Relaxed structures: FePt2Ni

The amount of Mn in FePt2Ni was varied, by putting it in place of one Fe atom in cells of 32 and 16 atoms. In each cell the atoms and the lattice relaxed.

Mn substituting for Fe in FePt2Ni (P4/mmm), 12.5% Mn, spin-polarized, relaxed in PBE (VASP):
{"group": "I4/mmm", "cell": {"a": 7.733, "c": 14.752}, "sites": [["Fe", "2b", 0, 0, 0.5], ["Fe", "4c", 0, 0.5, 0], ["Fe", "4d", 0, 0.5, 0.25], ["Fe", "4e", 0, 0, 0.2494], ["Mn", "2a", 0, 0, 0], ["Ni", "8f", 0.25, 0.25, 0.25], ["Ni", "8h", 0.248, 0.248, 0.5], ["Pt", "16n", 0, 0.2498, 0.3748], ["Pt", "16n", 0, 0.2512, 0.1258]]}

Mn substituting for Fe in FePt2Ni (P4/mmm), 25% Mn, spin-polarized, relaxed in PBE (VASP):
{"group": "I4/mmm", "cell": {"a": 7.732, "c": 7.396}, "sites": [["Fe", "2b", 0, 0, 0.5], ["Fe", "4c", 0, 0.5, 0], ["Mn", "2a", 0, 0, 0], ["Ni", "8h", 0.2491, 0.2491, 0.5], ["Pt", "16n", 0, 0.251, 0.252]]}
